Relaxed structures: Ag5Al3

One point defect at a time was put into Ag5Al3: Ag vacancy (site 1 of 4); Ag vacancy (site 3 of 4); B interstitial. The perfect cell has 32 atoms. Its lattice was held, and the atoms relaxed.

Ag5Al3 (P-4m2), relaxed in r2SCAN (VASP):
{"group": "P-4m2", "cell": {"a": 3.982, "c": 8.262}, "sites": [["Ag", "1a", 0, 0, 0], ["Ag", "1b", 0.5, 0.5, 0], ["Ag", "1c", 0.5, 0.5, 0.5], ["Ag", "2g", 0, 0.5, 0.2594], ["Al", "1d", 0, 0, 0.5], ["Al", "2g", 0, 0.5, 0.7558]]}

Ag5Al3 (P-4m2), relaxed in PBEsol (VASP):
{"group": "P-4m2", "cell": {"a": 3.951, "c": 8.223}, "sites": [["Ag", "1a", 0, 0, 0], ["Ag", "1b", 0.5, 0.5, 0], ["Ag", "1c", 0.5, 0.5, 0.5], ["Ag", "2g", 0, 0.5, 0.2592], ["Al", "1d", 0, 0, 0.5], ["Al", "2g", 0, 0.5, 0.7591]]}

A neutral Ag vacancy (site 1 of 4) in Ag5Al3 (P-4m2), 32-atom cell, relaxed in r2SCAN (VASP):
{"group": "I-4m2", "cell": {"a": 7.964, "c": 16.523}, "sites": [["Ag", "2b", 0, 0, 0.5], ["Ag", "4f", 0, 0.5, 0.0002], ["Ag", "8g", 0.2422, 0.2422, 0], ["Ag", "8h", 0.2492, 0.2508, 0.25], ["Ag", "8i", 0, 0.2431, 0.1285], ["Ag", "8i", 0, 0.2478, 0.6295], ["Al", "2c", 0, 0.5, 0.25], ["Al", "2d", 0, 0.5, 0.75], ["Al", "4e", 0, 0, 0.2495], ["Al", "8i", 0, 0.2498, 0.8795], ["Al", "8i", 0, 0.2544, 0.3791]]}

A neutral Ag vacancy (site 1 of 4) in Ag5Al3 (P-4m2), 32-atom cell, relaxed in PBEsol (VASP):
{"group": "I-4m2", "cell": {"a": 7.902, "c": 16.445}, "sites": [["Ag", "2b", 0, 0, 0.5], ["Ag", "4f", 0, 0.5, 0.0001], ["Ag", "8g", 0.2431, 0.2431, 0], ["Ag", "8h", 0.2493, 0.2507, 0.25], ["Ag", "8i", 0, 0.2447, 0.1285], ["Ag", "8i", 0, 0.2492, 0.6294], ["Al", "2c", 0, 0.5, 0.25], ["Al", "2d", 0, 0.5, 0.75], ["Al", "4e", 0, 0, 0.2497], ["Al", "8i", 0, 0.2466, 0.8824], ["Al", "8i", 0, 0.2532, 0.3811]]}

A neutral Ag vacancy (site 3 of 4) in Ag5Al3 (P-4m2), 32-atom cell, relaxed in r2SCAN (VASP):
{"group": "I-4m2", "cell": {"a": 7.964, "c": 16.523}, "sites": [["Ag", "2a", 0, 0, 0], ["Ag", "2b", 0, 0, 0.5], ["Ag", "2d", 0, 0.5, 0.75], ["Ag", "4e", 0, 0, 0.2504], ["Ag", "4f", 0, 0.5, 0.0011], ["Ag", "8g", 0.2484, 0.2484, 0.5], ["Ag", "8i", 0, 0.2505, 0.8711], ["Ag", "8i", 0, 0.2627, 0.3653], ["Al", "8h", 0.2464, 0.2536, 0.25], ["Al", "8i", 0, 0.2464, 0.6215], ["Al", "8i", 0, 0.2503, 0.1229]]}

A neutral Ag vacancy (site 3 of 4) in Ag5Al3 (P-4m2), 32-atom cell, relaxed in PBEsol (VASP):
{"group": "I-4m2", "cell": {"a": 7.902, "c": 16.445}, "sites": [["Ag", "2a", 0, 0, 0], ["Ag", "2b", 0, 0, 0.5], ["Ag", "2d", 0, 0.5, 0.75], ["Ag", "4e", 0, 0, 0.2505], ["Ag", "4f", 0, 0.5, 0.0007], ["Ag", "8g", 0.2485, 0.2485, 0.5], ["Ag", "8i", 0, 0.2503, 0.871], ["Ag", "8i", 0, 0.2614, 0.3662], ["Al", "8h", 0.2449, 0.2551, 0.25], ["Al", "8i", 0, 0.247, 0.6201], ["Al", "8i", 0, 0.2506, 0.121]]}

A neutral B interstitial in Ag5Al3 (P-4m2), 32-atom cell, relaxed in r2SCAN (VASP):
33
Lattice="0 7.9638 0 -7.9638 0 0 3.9819 3.9819 8.2615" pbc="T T T"
Ag -2.051 1.991 0.01
Ag -4.04 3.992 0.004
Ag -0.062 3.992 0.004
Ag -2.051 5.973 0.031
Ag -4.04 7.954 0.004
Ag -0.062 7.954 0.004
Ag -6.033 5.973 0.069
Ag -6.033 1.991 0.199
Al -6.033 4.003 2.043
Al -2.051 3.991 2.032
Al -6.033 7.943 2.043
Al -2.051 7.955 2.032
Ag -4.013 1.991 2.12
Ag -0.089 1.991 2.12
Ag -4.061 5.973 2.154
Ag -0.042 5.973 2.154
Ag -2.051 1.991 4.047
Ag -2.051 5.973 4.028
Ag 1.931 1.991 4.074
Al -4.073 3.947 4.098
Al -0.03 3.947 4.098
Al -4.073 7.998 4.098
Al -0.03 7.998 4.098
Ag 1.931 5.973 4.166
Ag -2.051 3.79 6.095
Ag 1.931 3.942 6.119
Ag 1.931 8.003 6.119
Ag -2.051 8.156 6.095
Al -4.081 9.955 6.231
Al -0.021 9.955 6.231
Al -4.162 5.973 6.266
B -2.051 5.973 6.261
Al 0.06 5.973 6.266

A neutral B interstitial in Ag5Al3 (P-4m2), 32-atom cell, relaxed in PBEsol (VASP):
33
Lattice="0 7.9023 0 -7.9023 0 0 3.9512 3.9512 8.2226" pbc="T T T"
Ag -2.035 1.976 0.029
Ag -4.009 3.961 0.004
Ag -0.062 3.961 0.004
Ag -2.035 5.927 0.038
Ag -4.009 7.893 0.004
Ag -0.062 7.893 0.004
Ag -5.987 5.927 0.07
Ag -5.987 1.976 0.156
Al -5.987 3.962 2.004
Al -2.035 3.963 1.995
Al -5.987 7.891 2.004
Al -2.035 7.891 1.995
Ag -3.995 1.976 2.105
Ag -0.076 1.976 2.105
Ag -4.038 5.927 2.142
Ag -0.033 5.927 2.142
Ag -2.035 1.976 4.021
Ag -2.035 5.927 3.993
Ag 1.916 1.976 4.057
Al -4.036 3.918 4.086
Al -0.035 3.918 4.086
Al -4.036 7.935 4.086
Al -0.035 7.935 4.086
Ag 1.916 5.927 4.151
Ag -2.035 3.761 6.074
Ag 1.916 3.907 6.094
Ag 1.916 7.947 6.094
Ag -2.035 8.093 6.074
B -2.035 5.927 6.189
Al -4.049 9.878 6.24
Al -0.022 9.878 6.24
Al -4.149 5.927 6.27
Al 0.079 5.927 6.27
